Relaxed structures from a DFT study of 3C-SiC (F-43m) with As on 0.926% of the C sites (4.5×10²⁰ cm⁻³); periodic array of neutral dopants, at the undoped r2SCAN lattice

They can include metastable forms, forms that only their symmetry keeps from distorting, and reference structures, such as a clean host or a free molecule. Many lattices were held, and may come from another functional.

A doped cell (1 As, 107 C and 108 Si atoms), relaxed in r2SCAN on the undoped crystal's lattice:
216
Lattice="13.07 0 0 0 13.07 0 0 0 13.07" pbc="T T T"
Si 4.375 0.002 0.002
Si 8.708 0.004 0.004
Si 2.181 2.197 0.002
Si 6.541 2.184 0.003
Si 10.852 2.218 0.006
Si 4.362 4.362 0.003
Si 8.704 4.366 0.003
Si 13.066 4.362 0.004
Si 2.182 6.53 0.004
Si 6.544 6.526 0.003
Si 10.886 6.529 0.003
Si 4.396 8.674 0.006
Si 8.708 8.708 0.003
Si 13.068 8.695 0.002
Si 6.54 10.888 0.004
Si 10.873 10.889 0.002
Si 12.891 0.179 0.179
Si 2.358 10.712 0.179
C 1.088 1.138 1.138
C 5.45 1.092 1.092
C 9.793 1.096 1.096
C 3.271 3.272 1.092
C 7.623 3.272 1.093
C 11.974 3.277 1.096
C 1.089 5.446 1.092
C 5.45 5.445 1.093
C 9.798 5.447 1.093
C 3.274 7.614 1.096
C 7.625 7.62 1.093
C 11.978 7.62 1.092
C 1.09 9.754 1.138
C 5.456 9.796 1.096
C 9.798 9.799 1.092
C 3.316 11.98 1.138
C 7.624 11.981 1.092
C 11.932 11.982 1.138
Si 2.181 0.002 2.197
Si 6.541 0.003 2.184
Si 10.852 0.006 2.218
Si 4.359 2.181 2.181
Si 8.706 2.185 2.185
Si 13.064 2.218 2.218
Si 2.181 4.362 2.184
Si 6.536 4.358 2.182
Si 10.885 4.364 2.185
Si 4.364 6.528 2.185
Si 8.712 6.534 2.182
Si 13.067 6.529 2.184
Si 2.185 8.674 2.218
Si 6.542 8.706 2.185
Si 10.889 8.711 2.181
Si 4.396 10.885 2.218
Si 8.708 10.889 2.184
Si 13.068 10.889 2.197
C 3.271 1.092 3.272
C 7.623 1.093 3.272
C 11.974 1.096 3.277
C 1.092 3.287 3.287
C 5.447 3.268 3.268
C 9.799 3.271 3.271
C 3.271 5.445 3.272
C 7.624 5.446 3.27
C 11.977 5.447 3.272
C 1.086 7.605 3.287
C 5.449 7.621 3.271
C 9.802 7.623 3.268
C 3.274 9.796 3.277
C 7.625 9.799 3.272
C 11.978 9.799 3.272
C 1.089 11.981 3.272
C 5.465 11.984 3.287
C 9.784 11.978 3.287
Si 4.362 0.003 4.362
Si 8.704 0.003 4.366
Si 13.066 0.004 4.362
Si 2.181 2.184 4.362
Si 6.536 2.182 4.358
Si 10.885 2.185 4.364
Si 4.361 4.358 4.358
Si 8.711 4.359 4.359
Si 13.067 4.366 4.366
Si 2.181 6.526 4.366
Si 6.537 6.533 4.359
Si 10.888 6.534 4.358
Si 4.364 8.706 4.364
Si 8.712 8.709 4.358
Si 13.067 8.708 4.362
Si 2.182 10.888 4.362
Si 6.544 10.889 4.366
Si 10.886 10.889 4.362
C 1.089 1.092 5.446
C 5.45 1.093 5.445
C 9.798 1.093 5.447
C 3.271 3.272 5.445
C 7.624 3.27 5.446
C 11.977 3.272 5.447
C 1.089 5.446 5.446
C 5.448 5.446 5.446
C 9.8 5.446 5.446
C 3.271 7.62 5.447
C 7.624 7.622 5.446
C 11.977 7.62 5.445
C 1.089 9.8 5.446
C 5.45 9.799 5.447
C 9.798 9.799 5.445
C 3.27 11.981 5.446
C 7.624 11.981 5.446
C 11.978 11.981 5.446
Si 2.182 0.004 6.53
Si 6.544 0.003 6.526
Si 10.886 0.003 6.529
Si 4.364 2.185 6.528
Si 8.712 2.182 6.534
Si 13.067 2.184 6.529
Si 2.181 4.366 6.526
Si 6.537 4.359 6.533
Si 10.888 4.358 6.534
Si 4.361 6.534 6.534
Si 8.711 6.533 6.533
Si 13.067 6.526 6.526
Si 2.181 8.708 6.529
Si 6.536 8.709 6.534
Si 10.885 8.706 6.528
Si 4.362 10.889 6.529
Si 8.704 10.889 6.526
Si 13.066 10.888 6.53
C 3.274 1.096 7.614
C 7.625 1.093 7.62
C 11.978 1.092 7.62
C 1.086 3.287 7.605
C 5.449 3.271 7.621
C 9.802 3.268 7.623
C 3.271 5.447 7.62
C 7.624 5.446 7.622
C 11.977 5.445 7.62
C 1.092 7.605 7.605
C 5.447 7.623 7.623
C 9.799 7.621 7.621
C 3.271 9.799 7.62
C 7.623 9.799 7.62
C 11.974 9.796 7.614
C 1.089 11.981 7.62
C 5.465 11.978 7.605
C 9.784 11.984 7.605
Si 4.396 0.006 8.674
Si 8.708 0.003 8.708
Si 13.068 0.002 8.695
Si 2.185 2.218 8.674
Si 6.542 2.185 8.706
Si 10.889 2.181 8.711
Si 4.364 4.364 8.706
Si 8.712 4.358 8.709
Si 13.067 4.362 8.708
Si 2.181 6.529 8.708
Si 6.536 6.534 8.709
Si 10.885 6.528 8.706
Si 4.359 8.711 8.711
Si 8.706 8.706 8.706
Si 13.064 8.674 8.674
Si 2.181 10.889 8.695
Si 6.541 10.889 8.708
Si 10.852 10.885 8.674
C 1.09 1.138 9.754
C 5.456 1.096 9.796
C 9.798 1.092 9.799
C 3.274 3.277 9.796
C 7.625 3.272 9.799
C 11.978 3.272 9.799
C 1.089 5.446 9.8
C 5.45 5.447 9.799
C 9.798 5.445 9.799
C 3.271 7.62 9.799
C 7.623 7.62 9.799
C 11.974 7.614 9.796
C 1.088 9.754 9.754
C 5.45 9.799 9.799
C 9.793 9.796 9.796
C 3.316 11.982 9.754
C 7.624 11.981 9.8
C 11.932 11.98 9.754
Si 2.358 0.179 10.712
Si 12.891 10.712 10.712
Si 6.54 0.004 10.888
Si 10.873 0.002 10.889
Si 4.396 2.218 10.885
Si 8.708 2.184 10.889
Si 13.068 2.197 10.889
Si 2.182 4.362 10.888
Si 6.544 4.366 10.889
Si 10.886 4.362 10.889
Si 4.362 6.529 10.889
Si 8.704 6.526 10.889
Si 13.066 6.53 10.888
Si 2.181 8.695 10.889
Si 6.541 8.708 10.889
Si 10.852 8.674 10.885
Si 4.375 10.889 10.889
Si 8.708 10.888 10.888
C 3.316 1.138 11.98
C 7.624 1.092 11.981
C 11.932 1.138 11.982
C 1.089 3.272 11.981
C 5.465 3.287 11.984
C 9.784 3.287 11.978
C 3.27 5.446 11.981
C 7.624 5.446 11.981
C 11.978 5.446 11.981
C 1.089 7.62 11.981
C 5.465 7.605 11.978
C 9.784 7.605 11.984
C 3.316 9.754 11.982
C 7.624 9.8 11.981
C 11.932 9.754 11.98
As 1.089 11.981 11.981
C 5.45 11.981 11.981
C 9.798 11.981 11.981
